Relaxed structures: NbRu8

In NbRu8, every Ru atom was replaced by Co, Ni or Ir. Each began in the structure of NbRu8, and the atoms and the lattice relaxed within its symmetry.

NbRu8 (I4/mmm), relaxed in PBEsol (Quantum ESPRESSO):
{"group": "I4/mmm", "cell": {"a": 8.103, "c": 3.786}, "sites": [["Nb", "2a", 0, 0, 0], ["Ru", "8h", 0.1724, 0.1724, 0.5], ["Ru", "8i", 0, 0.3371, 0]]}

NbCo8 (I4/mmm), spin-polarized, relaxed in PBEsol (Quantum ESPRESSO):
{"group": "I4/mmm", "cell": {"a": 7.503, "c": 3.517}, "sites": [["Co", "8h", 0.1748, 0.1748, 0.5], ["Co", "8i", 0, 0.3409, 0], ["Nb", "2a", 0, 0, 0]]}

NbCo8 (I4/mmm), held on the lattice of NbRu8, spin-polarized, relaxed in PBEsol (Quantum ESPRESSO):
{"group": "I4/mmm", "cell": {"a": 8.103, "c": 3.786}, "sites": [["Co", "8h", 0.1769, 0.1769, 0.5], ["Co", "8i", 0, 0.343, 0], ["Nb", "2a", 0, 0, 0]]}
